Computed properties of Ba2CaB2Se6 (C2/m)

This crystal was modelled from Ba2CaB2S6 (C2/m) by replacing S by Se.

Method
The geometry is from HSE06 (VASP, 520 eV cutoff) under symmetry constraints. Single-point runs followed with GLLB-SC (GPAW). Values from r2SCAN (VASP) and the machine-learned potential PET-OMAD-S follow a separate relaxation.

Computing times, on virtual CPUs of a shared Intel Xeon server
Method | k-points | One run
HSE06 (VASP) | 3×3×2 | not given
r2SCAN (VASP) | 5×5×4 | not given
GLLB-SC (GPAW) | 5×5×4 | 5.3 min on 2 CPUs
r2SCAN-L (VASP) | 5×5×4 | not given
M08-SO (VASP) | 3×3×2 | not given
PET-OMAD-S | n/a | under 1 s on 1 CPU
One run is the wall time to compute the 11-atom cell from scratch, at fixed geometry with those k-points, plus any analysis of its bands, orbitals and charges, which differs between methods. Semilocal runs correct the energies, forces and stresses of HSE06 (VASP) for a coarse k-mesh, and a single run's time leaves them out.

The HSE06 k-mesh is coarse, which can put its gap about 0.05 eV off.

Structure
The crystal is monoclinic, C2/m (No. 12), with a = 12.028 Å, b = 6.884 Å, c = 8.415 Å, β = 118.7°. Its sites are B 4i (0.4564, 0, 0.250); Se 4i (0.2743, 0, 0.150), 8j (0.0509, 0.257, 0.303); Ca 2a (0, 0, 0); Ba 4i (0.2062, 0, 0.710). Ca has 6 Se at 2.91 to 2.92 Å; B has 3 Se at 1.93 to 1.95 Å.

Stability
At 0 K, PET-OMAD-S finds no imaginary vibration in a supercell of 44 atoms.

Properties
Property | Method and value
Band gap (eV) | HSE06 gives 2.61, r2SCAN gives 2.10, GLLB-SC gives 3.36
Formation energy (eV/atom) | HSE06 gives −1.302, r2SCAN gives −1.369, PET-OMAD-S gives −1.131
Volume per atom (Å³) | HSE06 gives 27.79, r2SCAN gives 27.73, PET-OMAD-S gives 26.55
Bulk modulus (GPa) | PET-OMAD-S gives 34
Harmonic-mean electron mass (m_e) | r2SCAN gives 0.891
Harmonic-mean hole mass (m_e) | r2SCAN gives 0.59

In HSE06 the gap is nearly direct. M08-SO typically makes a semiconductor's gap 1.7 eV too wide. The hybrid M08-SO in the program VASP disagrees on the band gap, giving 4.36 eV.